Relaxed structures: YIr2Si2

In YIr2Si2, one Si atom in 10 was replaced by Ge or Sn. All runs used one cell of 25 atoms, in which the atoms and the lattice relaxed.

Ge substituting for Si in YIr2Si2 (I4/mmm), 1 in 10, relaxed in r2SCAN:
{"group": "I4", "cell": {"a": 9.102, "c": 9.959}, "sites": [["Ge", "2a", 0, 0, 0.5857], ["Ir", "4b", 0, 0.5, 0.4495], ["Ir", "8c", 0.1001, 0.2008, 0.9513], ["Ir", "8c", 0.1008, 0.2014, 0.4462], ["Si", "2a", 0, 0, 0.8297], ["Si", "8c", 0.1003, 0.6994, 0.3215], ["Si", "8c", 0.1009, 0.699, 0.0772], ["Y", "2a", 0, 0, 0.1992], ["Y", "8c", 0.1005, 0.6987, 0.7004]]}

Ge substituting for Si in YIr2Si2 (I4/mmm), 1 in 10, relaxed in LDA:
{"group": "I4", "cell": {"a": 8.991, "c": 9.867}, "sites": [["Ge", "2a", 0, 0, 0.5868], ["Ir", "4b", 0, 0.5, 0.4495], ["Ir", "8c", 0.1001, 0.2009, 0.9514], ["Ir", "8c", 0.1007, 0.2012, 0.4463], ["Si", "2a", 0, 0, 0.8287], ["Si", "8c", 0.1003, 0.6994, 0.3203], ["Si", "8c", 0.101, 0.6989, 0.0783], ["Y", "2a", 0, 0, 0.1991], ["Y", "8c", 0.1004, 0.6988, 0.7004]]}

Sn substituting for Si in YIr2Si2 (I4/mmm), 1 in 10, relaxed in r2SCAN:
{"group": "I4", "cell": {"a": 9.143, "c": 10.072}, "sites": [["Ir", "4b", 0, 0.5, 0.4493], ["Ir", "8c", 0.1002, 0.2021, 0.9552], ["Ir", "8c", 0.1026, 0.205, 0.4379], ["Si", "2a", 0, 0, 0.8433], ["Si", "8c", 0.102, 0.697, 0.3203], ["Si", "8c", 0.1026, 0.697, 0.0763], ["Sn", "2a", 0, 0, 0.5922], ["Y", "2a", 0, 0, 0.1992], ["Y", "8c", 0.1015, 0.6937, 0.702]]}

Sn substituting for Si in YIr2Si2 (I4/mmm), 1 in 10, relaxed in LDA:
{"group": "I4", "cell": {"a": 9.029, "c": 9.977}, "sites": [["Ir", "4b", 0, 0.5, 0.4491], ["Ir", "8c", 0.1003, 0.2025, 0.9555], ["Ir", "8c", 0.1023, 0.2044, 0.4378], ["Si", "2a", 0, 0, 0.843], ["Si", "8c", 0.1021, 0.6969, 0.3189], ["Si", "8c", 0.1031, 0.6966, 0.0774], ["Sn", "2a", 0, 0, 0.5939], ["Y", "2a", 0, 0, 0.1987], ["Y", "8c", 0.1015, 0.694, 0.7019]]}
